Relaxed structures: CdMnCl4

Sheets with different numbers of (100) layers were taken from layered CdMnCl4, stacked as in the bulk. Indices refer to the conventional cell of the ordered crystal (C2/m). On the hexagonal axes of the simpler crystal in which Mn and Cd aren't told apart, (100) is of the type {0001}. Each sheet stands free in vacuum, and its atoms and in-plane lattice relaxed.

A sheet of CdMnCl4 (C2/m), 1 layer, spin-polarized, relaxed in rev-vdW-DF2 (VASP):
6
Lattice="6.5219 0 0 0 3.7438 0 0 0 15.8751" pbc="T T F"
Cl 2.087 0 6.493
Cl 5.513 1.872 6.531
Mn 0 0 7.938
Cd 3.261 1.872 7.938
Cl 1.009 1.872 9.344
Cl 4.435 0 9.382

A sheet of CdMnCl4 (C2/m), 2 layers, spin-polarized, relaxed in rev-vdW-DF2 (VASP):
12
Lattice="6.5264 0 0 0 3.7461 0 0 0 21.6739" pbc="T T F"
Cl 2.074 0 6.466
Cl 5.497 1.873 6.503
Mn 6.51 0 7.904
Cd 3.246 1.873 7.914
Cl 0.991 1.873 9.309
Cl 4.425 0 9.353
Cl 3.188 1.873 12.321
Cl 0.095 0 12.365
Cd 4.367 0 13.76
Mn 1.103 1.873 13.77
Cl 2.116 0 15.171
Cl 5.539 1.873 15.207
